Crystal record: Ta5WAs6 (Amm2)

Ta5WAs6 was modelled from NbAs (Cmcm) by replacing Nb by W, then replacing 83.3% of the W by Ta in an ordered pattern.

How was it computed?
The geometry is from r2SCAN (our DFT code, 500 eV cutoff) under symmetry constraints. Single-point runs followed with the hybrid HSE06 (our DFT code). Values from the machine-learned potential PET-OMAD-S follow a separate relaxation.

Computing times, on virtual CPUs of a shared AMD EPYC server
Method | k-points | One run
r2SCAN (our DFT code) | 10×10×3 | 2.3 min on 1 CPU
r2SCAN (VASP) | 10×10×3 | not given
MS-B86bl (VASP) | 10×10×3 | not given
HSE06 (our DFT code) | 10×10×3 | 85 s on 12 CPUs
PET-OMAD-S | n/a | under 1 s on 1 CPU
One run is the wall time to compute the 12-atom cell from scratch, at fixed geometry with those k-points, plus any analysis of its bands, orbitals and charges, which differs between methods.

HSE06 tends to make a metal's bands too wide and its moments too large, so a GGA is often nearer to measurement. The density of states is a broadened average over interpolated bands, and can be 20% or more from the value at the Fermi level itself.

Where are the atoms?
The crystal is orthorhombic (Amm2). Its primitive cell in POSCAR format:
Ta5WAs6
1.0
1.7257 -4.674 0
1.7257 4.674 0
0 0 12.4879
As W Ta
6 1 5
Direct
0.1847 0.8153 0.25
0.826 0.174 0.75
0.8544 0.1456 0.0479
0.1382 0.8618 0.9556
0.1382 0.8618 0.5444
0.8544 0.1456 0.4521
0.8905 0.1095 0.25
0.1164 0.8836 0.75
0.5732 0.4268 0.1156
0.4254 0.5746 0.8933
0.4254 0.5746 0.6067
0.5732 0.4268 0.3844

What does the calculation predict?
Property | r2SCAN | HSE06 | PET-OMAD-S
Formation energy (eV/atom) | −0.425 | n/a | −0.435
Volume per atom (Å³) | 16.79 | n/a | 16.54
Bulk modulus (GPa) | n/a | n/a | 177
Density of states within 0.4 eV of E_F (states/eV per atom) | 0.47 | 0.40 | n/a

It has no band gap in r2SCAN, and the states at the Fermi level are mainly Ta d. It has none in HSE06 either.

What is known of its stability?
At 0 K, PET-OMAD-S finds no imaginary vibration in a supercell of 48 atoms. Its r2SCAN energy of mixing from WAs and TaAs in the Cmcm structure is −10 meV/atom.